La3Ni13C2 (P6/mmm)

The starting structure is that of La3Ni13B2 (Cmmm), with B replaced by C.

Method
VASP relaxed the atoms and the lattice in PBE, with PBE PAW potentials (C, Ni_pv, La), a 520 eV cutoff, Gaussian smearing of 0.1 eV and 6×6×3 k-points along the computed cell's own vectors. The spins are collinear and spin–orbit coupling is left out, so no moment has an orbital part. An atom's moment is the part within a sphere round it, so the atoms' moments needn't add up to the cell's.

Computing times, on virtual CPUs of a shared server
Method | k-points | Work | Runs | Total CPU time
PBE (VASP) | 6×6×3 | 1 cell of 18 atoms, relaxed | 4 | 8.5 h
A total includes any relaxation, mostly from another method's geometry, and further runs for band edges, spin states, other properties or references, whose cells and meshes can differ.

The PBE formation energy is against the pure elements, each relaxed by the same method, and has no fitted corrections. In a test on known compounds, such values lay typically 0.05 eV per atom from measured enthalpies, and over 0.18 in one case of ten. It doesn't show whether the crystal is stable against other compounds.

Structure
The crystal is hexagonal (P6/mmm). Its 18-atom cell in POSCAR format:
La3Ni13C2
1.0
2.5392 -4.398 0
2.5392 4.398 0
0 0 10.7675
C Ni La
2 13 3
Direct
0.1667 0.8333 0
0.8333 0.1667 0
0 0 0.5
0 0.5 0.5
0.5 0 0.5
0.1667 0.8333 0.6858
0.8333 0.1667 0.6858
0.8333 0.1667 0.3142
0.1667 0.8333 0.3142
0 0 0.8771
0 0.5 0.8771
0.5 0 0.8771
0 0 0.1229
0 0.5 0.1229
0.5 0 0.1229
0.5 0.5 0
0.5 0.5 0.6717
0.5 0.5 0.3283

Spin moments in μB, in the same order of atoms:
PBE: 0.00 0.00 0.00 0.00 0.00 0.00 0.00 0.00 0.00 0.00 0.00 0.00 0.00 0.00 0.00 0.00 0.00 0.00

Results
Property | Method and value
Net spin moment of the 18-atom cell | PBE gives 0.00 μB
Formation energy | PBE gives −0.232 eV/atom
Volume | PBE gives 13.36 Å³ per atom

In PBE the state given has no atom with a moment of 0.1 μB or more, and no gap or one of under 0.1 eV. Its spins started with sizes of 1.5 μB on Ni. The crystal was first relaxed from a start with parallel spins, and two other patterns of signs were then tried at that geometry. Both ended with much the same moments as the first. An order that wasn't tried may lie lower. The relaxation kept the symmetry of the atoms and their starting spins. Any distortions of under 0.02 Å were then averaged out. The crystal started in the space group Cmmm and ended in P6/mmm.